Relaxed structures: MgCdZn2O4

A uniaxial stress strained MgCdZn2O4 along [11-20]. Positive strain is tensile. Indices refer to the conventional cell of the ordered crystal (P3m1). The atoms and the rest of the lattice relaxed, so that the only stress is the imposed one.

MgCdZn2O4 (P3m1), -2% uniaxial strain along [11-20], relaxed in PBE (VASP):
{"group": "Cm", "cell": {"a": 5.869, "b": 3.295, "c": 11.03, "beta": 90.08}, "sites": [["Cd", "2a", 0.1641, 0.5, 0.9947], ["Mg", "2a", 0.3341, 0, 0.2645], ["O", "2a", 0.1639, 0.5, 0.3168], ["O", "2a", 0.1644, 0.5, 0.7916], ["O", "2a", 0.3365, 0, 0.5539], ["O", "2a", 0.3365, 0, 0.0858], ["Zn", "2a", 0.1655, 0.5, 0.497], ["Zn", "2a", 0.3349, 0, 0.7351]]}

MgCdZn2O4 (P3m1), -1% uniaxial strain along [11-20], relaxed in PBE (VASP):
{"group": "Cm", "cell": {"a": 5.846, "b": 3.328, "c": 11.001, "beta": 90.04}, "sites": [["Cd", "2a", 0.1653, 0.5, 0.9951], ["Mg", "2a", 0.3338, 0, 0.2648], ["O", "2a", 0.1653, 0.5, 0.3166], ["O", "2a", 0.1656, 0.5, 0.7913], ["O", "2a", 0.3349, 0, 0.0855], ["O", "2a", 0.335, 0, 0.5536], ["Zn", "2a", 0.1661, 0.5, 0.4973], ["Zn", "2a", 0.3341, 0, 0.7353]]}

MgCdZn2O4 (P3m1), +1% uniaxial strain along [11-20], relaxed in PBE (VASP):
{"group": "Cm", "cell": {"a": 5.799, "b": 3.396, "c": 10.94, "beta": 90.04}, "sites": [["Cd", "2a", 0.3319, 0, 0.996], ["Mg", "2a", 0.1671, 0.5, 0.2654], ["O", "2a", 0.1683, 0.5, 0.0849], ["O", "2a", 0.1683, 0.5, 0.5528], ["O", "2a", 0.3319, 0, 0.316], ["O", "2a", 0.3322, 0, 0.7905], ["Zn", "2a", 0.1674, 0.5, 0.7358], ["Zn", "2a", 0.3328, 0, 0.4979]]}

MgCdZn2O4 (P3m1), +2% uniaxial strain along [11-20], relaxed in PBE (VASP):
{"group": "Cm", "cell": {"a": 5.776, "b": 3.429, "c": 10.908, "beta": 90.08}, "sites": [["Cd", "2a", 0.3306, 0, 0.9965], ["Mg", "2a", 0.1675, 0.5, 0.2657], ["O", "2a", 0.17, 0.5, 0.0845], ["O", "2a", 0.17, 0.5, 0.5524], ["O", "2a", 0.3305, 0, 0.3158], ["O", "2a", 0.331, 0, 0.7902], ["Zn", "2a", 0.1681, 0.5, 0.736], ["Zn", "2a", 0.3324, 0, 0.4983]]}

MgCdZn2O4 (P3m1), +2% uniaxial strain along [11-20], other dimensions held, relaxed in PBE (VASP):
{"group": "Cm", "cell": {"a": 5.823, "b": 3.429, "c": 10.971, "beta": 90.0}, "sites": [["Cd", "2a", 0.3316, 0, 0.9966], ["Mg", "2a", 0.1674, 0.5, 0.2654], ["O", "2a", 0.1689, 0.5, 0.5526], ["O", "2a", 0.169, 0.5, 0.0844], ["O", "2a", 0.3315, 0, 0.7905], ["O", "2a", 0.3315, 0, 0.3159], ["Zn", "2a", 0.1674, 0.5, 0.7359], ["Zn", "2a", 0.3327, 0, 0.4981]]}
